Orthorhombic Zr2RhP from first principles

Zr2RhP was modelled from Zr2NiP (Amm2) by replacing Ni by Rh.

Structure relaxed by r2SCAN in a DFT program. Relaxed separately: the hybrid HSE06.

Computing times, on virtual CPUs of a shared AMD EPYC server
Method | k-points | One run
r2SCAN | 11×12×12 | 77 s on 1 CPU
HSE06 | 9×10×10 | 52 s on 6 CPUs
PBEsol+DMFT (w2dynamics) | 12×10×12 | not given
One run is the wall time to compute the 4-atom cell from scratch, at fixed geometry with those k-points, plus any analysis of its bands, orbitals and charges, which differs between methods. DMFT's k-points and times are for primitive cells, which can have fewer atoms, and one run covers its bands and all the iterations of its loop.

A machine-learned potential finds that this structure, once disturbed, distorts and gains at least 11 meV per atom. The formation energy's elemental references include orthorhombic P. The plasma energy is the unscreened one, from the bands' slopes on the Fermi surface, which was sampled on a fine grid of its own, and not on the k-mesh. It is not the plasmon's energy, which is shifted by transitions between bands. Among metals that have been measured, Drude fits to optical data mostly come within 10% of such values for simple and noble metals. They are up to about 40% lower for transition metals and their compounds, and lower still for strongly correlated ones. The mean over directions is a root mean square. The product ρλ of resistivity and mean free path follows from the Fermi surface alone, which was sampled on a fine grid of its own, and not on the k-mesh. It assumes one mean free path λ for all electrons, and gives neither ρ nor λ by itself. The smaller it is, the less resistivity a thin film's or wire's surfaces add. As a guide to real films it is rough: among metals that have been measured, fits to resistivity against thickness match it for some, and are larger for most, at times tenfold. The mean over directions is a harmonic one. HSE06 tends to make a metal's bands too wide and its moments too large, so a GGA is often nearer to measurement.

{"space_group": "Amm2 (No. 38)", "abc_angstrom": [3.84, 3.619, 10.212], "angles": [90, 90, 90], "sites": [["P", "2b", 0.5, 0, 0.5632], ["Rh", "2a", 0, 0, 0.7218], ["Zr", "2a", 0, 0, 0.0025], ["Zr", "2b", 0.5, 0, 0.2974]]}

Property | Method and value
Formation energy (eV/atom) | r2SCAN gives −1.149, HSE06 gives −1.235
Volume per atom (Å³) | r2SCAN gives 17.74, HSE06 gives 17.52
Drude plasma energy (mean over directions), in eV | r2SCAN gives 3.88
Resistivity times mean free path, ρλ (mean over directions), in 10⁻¹⁶ Ω m² | r2SCAN gives 13.1

It has no band gap in r2SCAN, and the states at the Fermi level are mainly Zr d and Rh d. It has none in HSE06 either. Dynamical mean-field theory (PBEsol+DMFT in w2dynamics; U = 4.5 eV and J = 0.67 eV on Rh d; a static U of 2 eV on P p) describes the paramagnet at 600 K. Such results depend on U and J, and some true Mott insulators stay metals. The paramagnet is a Fermi liquid. It has a mass enhancement of 1.0 and no large unscreened d moment.

At 0 K, PBEsol in a DFT program finds no imaginary vibration at the zone centre, though the machine-learned potential PET-OMat-S finds it unstable, with imaginary vibration in a supercell of 64 atoms (down to 60i cm⁻¹).